Relaxed structures: Al3B3N5As

In Al3B3N5As, every Al atom was replaced by Ga or In. Each began in the structure of Al3B3N5As, and the atoms and the lattice relaxed within its symmetry.

Ga3B3N5As (Cm), held on the lattice of Al3B3N5As, relaxed in PBEsol (VASP):
{"group": "Cm", "cell": {"a": 12.442, "b": 3.051, "c": 7.098, "beta": 111.12}, "sites": [["As", "2a", 0.1538, 0.5, 0.5483], ["B", "2a", 0.2313, 0, 0.7165], ["B", "2a", 0.3917, 0.5, 0.9457], ["B", "2a", 0.4741, 0, 0.2892], ["Ga", "2a", 0.1029, 0, 0.0749], ["Ga", "2a", 0.3006, 0.5, 0.3408], ["Ga", "2a", 0.4908, 0, 0.6877], ["N", "2a", 0.1855, 0.5, 0.0996], ["N", "2a", 0.3287, 0, 0.8884], ["N", "2a", 0.3949, 0, 0.4082], ["N", "2a", 0.4709, 0.5, 0.1798], ["N", "2a", 0.4748, 0.5, 0.821]]}
